Crystal record: La6Mn2InGaS14 (P3)

This crystal was modelled from La3MnGaS7 (P63) by replacing 50% of the Ga by In in an ordered pattern.

Our DFT code relaxed the cell in HSE06, with our DFT code's soft PAW datasets, plane waves to 420 eV, Gaussian smearing of 0.02 eV, and energies, forces and stresses corrected to twice the k-points along each axis by r2SCAN's change. A copy was also relaxed with r2SCAN (our DFT code).

Computing times, on virtual CPUs of a shared AMD EPYC server
Method | k-points | One run
HSE06 (our DFT code) | 2×2×3 | 2.1 min on 4 CPUs
r2SCAN (our DFT code) | 3×3×4 | 3.1 min on 4 CPUs
r2SCAN+rVV10 (our DFT code) | 3×3×4 | 59 s on 4 CPUs
TASK (VASP) | 3×3×4 | not given
B1WC (VASP) | 1×1×2 | not given
PBEsol+DMFT (w2dynamics) | 6×4×4 | not given
One run is the wall time to compute the 24-atom cell from scratch, at fixed geometry with those k-points, plus any analysis of its bands, orbitals and charges, which differs between methods. Semilocal runs correct the energies, forces and stresses of HSE06 (our DFT code) for a coarse k-mesh, and a single run's time leaves them out. DMFT's k-points and times are for primitive cells, which can have fewer atoms, and one run covers its bands and all the iterations of its loop.

The formation energy's elemental references include antiferromagnetic fcc Mn and the S8 molecule. The HSE06 k-mesh is coarse, which can put its gap about 0.05 eV off. Bulk La6Mn2InGaS14 was computed with parallel spins. At its relaxed geometry under PBEsol, one antiparallel start ends about 170 meV per magnetic atom lower, so the moment, gap and stability given are not the ground state's.

data_La6Mn2InGaS14
_symmetry_space_group_name_H-M 'P3'
_symmetry_Int_Tables_number 143
_cell_length_a 10.21
_cell_length_b 10.21
_cell_length_c 6.256
_cell_angle_alpha 90
_cell_angle_beta 90
_cell_angle_gamma 120
loop_
_atom_site_label
_atom_site_fract_x
_atom_site_fract_y
_atom_site_fract_z
S1 0.3333 0.6667 0.8028
S2 0.6667 0.3333 0.2691
S3 0.1412 0.2363 0.5548
S4 0.2339 0.0932 0.0545
S5 0.0849 0.5124 0.2517
S6 0.58 0.0999 0.758
Mn1 0 0 0.7883
Mn2 0 0 0.2905
In1 0.3333 0.6667 0.4201
Ga1 0.6667 0.3333 0.9079
La1 0.2304 0.3733 0.9937
La2 0.3785 0.1473 0.4873

Band gap (eV): HSE06 gives 2.85, r2SCAN gives 1.58
Formation energy (eV/atom): HSE06 gives −1.904, r2SCAN gives −1.973
Spin moment per atom (μB): HSE06 gives 0.42, r2SCAN gives 0.42
Volume per atom (Å³): HSE06 gives 23.53, r2SCAN gives 23.60

PBEsol in our DFT code disagrees on the band gap, giving 0.29 eV. Local-orbital LDA in the program CP2K disagrees on the band gap, giving 0.67 eV. Dynamical mean-field theory (PBEsol+DMFT in w2dynamics; U = 6 eV and J = 0.76 eV on Mn d; a static U of 3 eV on S p; no 4f states) describes the paramagnet at 600 K. Such results depend on U and J, and a gap is typically 0.6 eV off. The paramagnet is an insulator, whose states are 31% Mn d just below the gap and 3% just above. It has a gap of about 2.2 eV and unscreened d moments of up to 4.7 μB.

At 0 K, PBEsol in our DFT code finds no imaginary vibration at the zone centre.